Relaxed structures: MoFeNi2P2

Biaxial strain was applied to MoFeNi2P2 in the (001) plane. Positive strain is tensile. Indices refer to the conventional cell of the ordered crystal (Amm2). On the hexagonal axes of the simpler crystal in which Fe and Mo aren't told apart, (001) is of the type {11-20}. The atoms and the rest of the lattice relaxed, so that the only stress is the imposed one.

MoFeNi2P2 (Amm2), -2% biaxial strain in the (001) plane, spin-polarized, relaxed in PBEsol (VASP):
{"group": "Amm2", "cell": {"a": 7.093, "b": 9.712, "c": 5.835}, "sites": [["Fe", "2b", 0.5, 0, 0.5877], ["Fe", "4d", 0, 0.2022, 0.2086], ["Mo", "2a", 0, 0, 0.5906], ["Mo", "4e", 0.5, 0.209, 0.2008], ["Ni", "4c", 0.2517, 0, 0.2507], ["Ni", "8f", 0.2432, 0.1263, 0.8746], ["P", "2a", 0, 0, 0.011], ["P", "2b", 0.5, 0, 0.9838], ["P", "8f", 0.2455, 0.1664, 0.5021]]}

MoFeNi2P2 (Amm2), -1% biaxial strain in the (001) plane, spin-polarized, relaxed in PBEsol (VASP):
{"group": "Amm2", "cell": {"a": 7.166, "b": 9.811, "c": 5.773}, "sites": [["Fe", "2b", 0.5, 0, 0.588], ["Fe", "4d", 0, 0.2007, 0.2117], ["Mo", "2a", 0, 0, 0.5891], ["Mo", "4e", 0.5, 0.2089, 0.2011], ["Ni", "4c", 0.2529, 0, 0.2505], ["Ni", "8f", 0.2432, 0.1262, 0.8744], ["P", "2a", 0, 0, 0.0113], ["P", "2b", 0.5, 0, 0.9849], ["P", "8f", 0.2448, 0.1668, 0.5006]]}

MoFeNi2P2 (Amm2), +1% biaxial strain in the (001) plane, spin-polarized, relaxed in PBEsol (VASP):
{"group": "Amm2", "cell": {"a": 7.311, "b": 10.009, "c": 5.662}, "sites": [["Fe", "2b", 0.5, 0, 0.4106], ["Fe", "4d", 0, 0.1979, 0.7826], ["Mo", "2a", 0, 0, 0.4138], ["Mo", "4e", 0.5, 0.2086, 0.7976], ["Ni", "4c", 0.2549, 0, 0.7497], ["Ni", "8f", 0.2431, 0.1262, 0.1261], ["P", "2a", 0, 0, 0.9876], ["P", "2b", 0.5, 0, 0.012], ["P", "8f", 0.2439, 0.1676, 0.503]]}

MoFeNi2P2 (Amm2), +2% biaxial strain in the (001) plane, spin-polarized, relaxed in PBEsol (VASP):
{"group": "Amm2", "cell": {"a": 7.383, "b": 10.108, "c": 5.612}, "sites": [["Fe", "2b", 0.5, 0, 0.41], ["Fe", "4d", 0, 0.1965, 0.7797], ["Mo", "2a", 0, 0, 0.4153], ["Mo", "4e", 0.5, 0.2082, 0.7967], ["Ni", "4c", 0.2559, 0, 0.7498], ["Ni", "8f", 0.243, 0.1264, 0.1264], ["P", "2a", 0, 0, 0.9869], ["P", "2b", 0.5, 0, 0.0102], ["P", "8f", 0.2436, 0.1679, 0.5049]]}

MoFeNi2P2 (Amm2), +2% biaxial strain in the (001) plane, other dimensions held, spin-polarized, relaxed in PBEsol (VASP):
{"group": "Amm2", "cell": {"a": 7.383, "b": 10.108, "c": 5.715}, "sites": [["Fe", "2b", 0.5, 0, 0.4087], ["Fe", "4d", 0, 0.1952, 0.7791], ["Mo", "2a", 0, 0, 0.4137], ["Mo", "4e", 0.5, 0.2081, 0.7987], ["Ni", "4c", 0.2549, 0, 0.75], ["Ni", "8f", 0.2428, 0.1269, 0.1268], ["P", "2a", 0, 0, 0.9894], ["P", "2b", 0.5, 0, 0.0108], ["P", "8f", 0.2448, 0.1672, 0.5036]]}
